Sr2Mn14In3 (R-3)

The starting structure is that of Pr2Co14Al3 (R-3m), with Co replaced by Mn, Al replaced by In, and Pr replaced by Sr.

Method
VASP relaxed the atoms and the lattice in PBE, with PBE PAW potentials (Mn_pv, Sr_sv, In_d), a 520 eV cutoff, Gaussian smearing of 0.1 eV and 4×4×4 k-points along the computed cell's own vectors. The spins are collinear and spin–orbit coupling is left out, so no moment has an orbital part. An atom's moment is the part within a sphere round it, so the atoms' moments needn't add up to the cell's. In a test, such moments on V to Ni lay typically 0.2 to 0.4 μB from measured ordered moments. In a test, a search of spin orders like the one below ended with antiparallel spins for three in four known antiferromagnets, and with parallel ones for seven in eight ferromagnets.

Computing times, on virtual CPUs of a shared Intel Xeon server
Method | k-points | Work | Runs | Total CPU time
PBE (VASP) | 4×4×4 | 1 cell of 19 atoms, relaxed | 13 | 13 h
A total includes any relaxation, mostly from another method's geometry, and further runs for band edges, spin states, other properties or references, whose cells and meshes can differ.

The PBE formation energy is against the pure elements, each relaxed by the same method, and has no fitted corrections. In a test on known compounds, such values lay typically 0.05 eV per atom from measured enthalpies, and over 0.18 in one case of ten.

Results
Property | Method and value
Net spin moment of the 19-atom cell | PBE gives 0.13 μB
Formation energy | PBE gives 0.336 eV/atom
Volume | PBE gives 17.74 Å³ per atom

In PBE the state given has antiparallel spins that don't cancel, and no gap or one of under 0.1 eV. Its spins started with sizes of 4 μB on Mn. The crystal was first relaxed from a start with parallel spins, and two other patterns of signs were then tried at that geometry. The lower lay 172 meV per atom of Mn below the first state, so it was relaxed in its turn and is the one given. The first had parallel spins, with a net moment of 48.20 μB for this cell. An order that wasn't tried may lie lower. The relaxation kept the symmetry of the atoms and their starting spins. Any distortions of under 0.02 Å were then averaged out. The crystal started in the space group R-3m and ended in R-3. That change may belong to this one state at 0 K, and need not be seen in a sample.

As the formation energy is positive, the crystal is unstable against its elements in this method.

Structure
The crystal is trigonal (R-3). Its 19-atom cell in fractional coordinates:
a, b, c = 7.037, 7.037, 7.037 Å; α, β, γ = 81.12°, 81.12°, 81.12°
Mn 0.282 0.9868 0.7212
Mn 0.7212 0.282 0.9868
Mn 0.9868 0.7212 0.282
Mn 0.2788 0.718 0.0132
Mn 0.0132 0.2788 0.718
Mn 0.718 0.0132 0.2788
Mn 0.3527 0.807 0.3407
Mn 0.3407 0.3527 0.807
Mn 0.807 0.3407 0.3527
Mn 0.6473 0.193 0.6593
Mn 0.6593 0.6473 0.193
Mn 0.193 0.6593 0.6473
Mn 0.9146 0.9146 0.9146
Mn 0.0854 0.0854 0.0854
Sr 0.6633 0.6633 0.6633
Sr 0.3367 0.3367 0.3367
In 0 0.5 0
In 0 0 0.5
In 0.5 0 0

Spin moments in μB, in the same order of atoms:
PBE: 3.18 3.18 3.18 −3.16 −3.16 −3.16 3.00 3.00 3.00 −3.00 −3.00 −3.00 3.16 −3.10 0.03 −0.03 0.00 0.00 0.00